Ca2Pd2Al (Fdd2)

This crystal was built from Sr2Pd2Al (Fdd2) by replacing Sr by Ca.

VASP relaxed the cell in PBEsol, with PBE PAW potentials (Al, Ca_sv, Pd), a 520 eV cutoff, Gaussian smearing of 0.1 eV. A copy was also relaxed with the machine-learned potential PET-OMat-S.

Computing times, on virtual CPUs of a shared Intel Xeon server
Method | k-points | One run
PBEsol (VASP) | 7×7×7 | 66 s on 12 CPUs
PET-OMat-S | n/a | under 1 s on 1 CPU
One run is the wall time to compute the 10-atom cell from scratch, at fixed geometry with those k-points, plus any analysis of its bands, orbitals and charges, which differs between methods.

The density of states is a broadened average over interpolated bands, and can be 20% or more from the value at the Fermi level itself.

Property | Method and value
Formation energy (eV/atom) | PBEsol gives −0.730, PET-OMat-S gives −0.765
Volume per atom (Å³) | PBEsol gives 21.41, PET-OMat-S gives 22.37
Bulk modulus (GPa) | PET-OMat-S gives 56
Density of states at E_F (states/eV per atom) | PBEsol gives 0.49

It has no band gap in PBEsol.

At 0 K, PET-OMat-S finds no imaginary vibration in a supercell of 40 atoms.

{"space_group": "Fdd2 (No. 43)", "abc_angstrom": [9.914, 15.191, 5.687], "angles": [90, 90, 90], "sites": [["Al", "8a", 0, 0, 0.9887], ["Ca", "16b", 0.0819, 0.2008, 0.7271], ["Pd", "16b", 0.0847, 0.1274, 0.2252]]}